Relaxed structures: Ba2YCu3O8

Biaxial strain was applied to Ba2YCu3O8 in the (001) plane. Positive strain is tensile. Indices refer to the conventional cell of the ordered crystal (P4/mmm). The atoms and the rest of the lattice relaxed, so that the only stress is the imposed one.

Ba2YCu3O8 (P4/mmm), relaxed in PBEsol (VASP):
{"group": "P4/mmm", "cell": {"a": 3.865, "c": 11.346}, "sites": [["Ba", "2h", 0.5, 0.5, 0.1696], ["Cu", "1a", 0, 0, 0], ["Cu", "2g", 0, 0, 0.3461], ["O", "2f", 0, 0.5, 0], ["O", "2g", 0, 0, 0.1722], ["O", "4i", 0, 0.5, 0.378], ["Y", "1d", 0.5, 0.5, 0.5]]}

Ba2YCu3O8 (P4/mmm), -1% biaxial strain in the (001) plane, relaxed in PBEsol (VASP):
{"group": "P4/mmm", "cell": {"a": 3.827, "c": 11.431}, "sites": [["Ba", "2h", 0.5, 0.5, 0.1696], ["Cu", "1a", 0, 0, 0], ["Cu", "2g", 0, 0, 0.3455], ["O", "2f", 0, 0.5, 0], ["O", "2g", 0, 0, 0.1719], ["O", "4i", 0, 0.5, 0.3783], ["Y", "1d", 0.5, 0.5, 0.5]]}

Ba2YCu3O8 (P4/mmm), +1% biaxial strain in the (001) plane, relaxed in r2SCAN (VASP):
{"group": "P4/mmm", "cell": {"a": 3.925, "c": 11.35}, "sites": [["Ba", "2h", 0.5, 0.5, 0.1699], ["Cu", "1a", 0, 0, 0], ["Cu", "2g", 0, 0, 0.3468], ["O", "2f", 0, 0.5, 0], ["O", "2g", 0, 0, 0.1718], ["O", "4i", 0, 0.5, 0.3774], ["Y", "1d", 0.5, 0.5, 0.5]]}

Ba2YCu3O8 (P4/mmm), +1% biaxial strain in the (001) plane, relaxed in PBEsol (VASP):
{"group": "P4/mmm", "cell": {"a": 3.904, "c": 11.265}, "sites": [["Ba", "2h", 0.5, 0.5, 0.1695], ["Cu", "1a", 0, 0, 0], ["Cu", "2g", 0, 0, 0.3466], ["O", "2f", 0, 0.5, 0], ["O", "2g", 0, 0, 0.1725], ["O", "4i", 0, 0.5, 0.3777], ["Y", "1d", 0.5, 0.5, 0.5]]}

Ba2YCu3O8 (P4/mmm), +2% biaxial strain in the (001) plane, relaxed in r2SCAN (VASP):
{"group": "P4/mmm", "cell": {"a": 3.964, "c": 11.276}, "sites": [["Ba", "2h", 0.5, 0.5, 0.1698], ["Cu", "1a", 0, 0, 0], ["Cu", "2g", 0, 0, 0.3471], ["O", "2f", 0, 0.5, 0], ["O", "2g", 0, 0, 0.1721], ["O", "4i", 0, 0.5, 0.3772], ["Y", "1d", 0.5, 0.5, 0.5]]}

Ba2YCu3O8 (P4/mmm), +2% biaxial strain in the (001) plane, relaxed in PBEsol (VASP):
{"group": "P4/mmm", "cell": {"a": 3.943, "c": 11.191}, "sites": [["Ba", "2h", 0.5, 0.5, 0.1695], ["Cu", "1a", 0, 0, 0], ["Cu", "2g", 0, 0, 0.347], ["O", "2f", 0, 0.5, 0], ["O", "2g", 0, 0, 0.1727], ["O", "4i", 0, 0.5, 0.3774], ["Y", "1d", 0.5, 0.5, 0.5]]}

Ba2YCu3O8 (P4/mmm), +2% biaxial strain in the (001) plane, other dimensions held, relaxed in r2SCAN (VASP):
{"group": "P4/mmm", "cell": {"a": 3.964, "c": 11.432}, "sites": [["Ba", "2h", 0.5, 0.5, 0.1688], ["Cu", "1a", 0, 0, 0], ["Cu", "2g", 0, 0, 0.3462], ["O", "2f", 0, 0.5, 0], ["O", "2g", 0, 0, 0.1716], ["O", "4i", 0, 0.5, 0.3779], ["Y", "1d", 0.5, 0.5, 0.5]]}

Ba2YCu3O8 (P4/mmm), +2% biaxial strain in the (001) plane, other dimensions held, relaxed in PBEsol (VASP):
{"group": "P4/mmm", "cell": {"a": 3.943, "c": 11.346}, "sites": [["Ba", "2h", 0.5, 0.5, 0.1684], ["Cu", "1a", 0, 0, 0], ["Cu", "2g", 0, 0, 0.3459], ["O", "2f", 0, 0.5, 0], ["O", "2g", 0, 0, 0.1722], ["O", "4i", 0, 0.5, 0.3781], ["Y", "1d", 0.5, 0.5, 0.5]]}
